Crystal record: Fe2SbTe (P-6m2)

This crystal was built from Cr2SbTe (P-6m2) by replacing Cr by Fe.

We optimised the atoms and lattice with plane-wave PBEsol in VASP, keeping the symmetry. We then ran the hybrid HSE06 (VASP) and r2SCAN (GPAW) on the result. For comparison we relaxed it with the machine-learned potential PET-OMat-S.

Computing times, on virtual CPUs of a shared Intel Xeon server
Method | k-points | One run
PBEsol (VASP) | 11×11×7 | not given
r2SCAN (GPAW) | 11×11×7 | 2.8 min on 4 CPUs
HSE06 (VASP) | 6×6×4 | not given
PET-OMat-S | n/a | under 1 s on 1 CPU
One run is the wall time to compute the 4-atom cell from scratch, at fixed geometry with those k-points, plus any analysis of its bands, orbitals and charges, which differs between methods.

The Fermi velocity is from interpolated bands, which at times puts it 10 to 20% too low. The density of states is a broadened average over interpolated bands, and can be 20% or more from the value at the Fermi level itself. Bulk Fe2SbTe was computed with parallel spins. At its relaxed geometry under PBEsol, the lower of two antiparallel starts ends about 140 meV per magnetic atom higher, and no other order was tried.

The crystal is hexagonal (P-6m2). Its primitive cell in extended XYZ format, in Å:
4
Lattice="3.9669 0 0 -1.9835 3.4355 0 0 0 4.9386" pbc="T T T"
Fe 0 0 3.707
Fe 0 0 1.232
Sb 1.983 1.145 2.469
Te 0 2.29 0

At 0 K, PBEsol finds no imaginary vibration at the zone centre.

Property | Method and value
Formation energy (eV/atom) | PBEsol gives −0.035, PET-OMat-S gives 0.059
Spin moment per atom (μB) | PBEsol gives 0.57, HSE06 gives 1.12, r2SCAN gives 0.88
Volume per atom (Å³) | PBEsol gives 16.83, PET-OMat-S gives 18.19
Bulk modulus (GPa) | PBEsol gives 123, PET-OMat-S gives 39
Density of states at E_F (states/eV per atom) | PBEsol gives 0.78, r2SCAN gives 0.89
Shear modulus (GPa) | PBEsol gives 71, PET-OMat-S gives 47
Debye temperature from elasticity (K) | PBEsol gives 364, PET-OMat-S gives 294
Highest phonon at Γ (cm⁻¹) | PBEsol gives 237, PET-OMat-S gives 199
Mean Fermi velocity (10⁵ m/s) | PBEsol gives 3.4, r2SCAN gives 2.8

It has no band gap in PBEsol, and the states at the Fermi level are mainly Fe d.